Relaxed structures: FeGeO3

Biaxial strain was applied to FeGeO3 in the (001) plane. Positive strain is tensile. The atoms and the rest of the lattice relaxed, so that the only stress is the imposed one.

FeGeO3 (C2/c), spin-polarized, relaxed in PBE:
{"group": "C2/c", "cell": {"a": 10.501, "b": 9.09, "c": 5.427, "beta": 109.32}, "sites": [["Fe", "4e", 0, 0.0725, 0.75], ["Fe", "4e", 0, 0.2087, 0.25], ["Ge", "8f", 0.1881, 0.4079, 0.7449], ["O", "8f", 0.1148, 0.2396, 0.6105], ["O", "8f", 0.1308, 0.0854, 0.1352], ["O", "8f", 0.1318, 0.4452, 0.0147]]}

FeGeO3 (C2/c), -1.5% biaxial strain in the (001) plane, spin-polarized, relaxed in PBE:
{"group": "C2/c", "cell": {"a": 10.351, "b": 8.954, "c": 5.28, "beta": 105.22}, "sites": [["Fe", "4e", 0, 0.0682, 0.75], ["Fe", "4e", 0, 0.2278, 0.25], ["Ge", "8f", 0.1902, 0.4059, 0.7702], ["O", "8f", 0.1128, 0.2448, 0.6115], ["O", "8f", 0.1304, 0.0884, 0.131], ["O", "8f", 0.1356, 0.4331, 0.0639]]}

FeGeO3 (C2/c), +1.5% biaxial strain in the (001) plane, spin-polarized, relaxed in PBE:
{"group": "C2/c", "cell": {"a": 10.66, "b": 9.227, "c": 5.441, "beta": 110.78}, "sites": [["Fe", "4e", 0, 0.0747, 0.75], ["Fe", "4e", 0, 0.2024, 0.25], ["Ge", "8f", 0.1883, 0.4079, 0.7398], ["O", "8f", 0.1149, 0.24, 0.6116], ["O", "8f", 0.131, 0.0856, 0.137], ["O", "8f", 0.1322, 0.4499, 0.0031]]}

FeGeO3 (C2/c), +3% biaxial strain in the (001) plane, spin-polarized, relaxed in PBE:
{"group": "C2/c", "cell": {"a": 10.817, "b": 9.363, "c": 5.482, "beta": 112.69}, "sites": [["Fe", "4e", 0, 0.0985, 0.75], ["Fe", "4e", 0, 0.1849, 0.25], ["Ge", "8f", 0.1874, 0.4092, 0.7354], ["O", "8f", 0.1135, 0.242, 0.6119], ["O", "8f", 0.1316, 0.4543, 0.991], ["O", "8f", 0.1326, 0.0879, 0.1323]]}

FeGeO3 (C2/c), +3% biaxial strain in the (001) plane, other dimensions held, spin-polarized, relaxed in PBE:
{"group": "C2/c", "cell": {"a": 10.816, "b": 9.363, "c": 5.445, "beta": 109.85}, "sites": [["Fe", "4e", 0, 0.0874, 0.75], ["Fe", "4e", 0, 0.1969, 0.25], ["Ge", "8f", 0.1913, 0.4078, 0.7393], ["O", "8f", 0.1125, 0.2447, 0.6084], ["O", "8f", 0.1306, 0.0876, 0.1345], ["O", "8f", 0.1375, 0.4517, 0.0049]]}
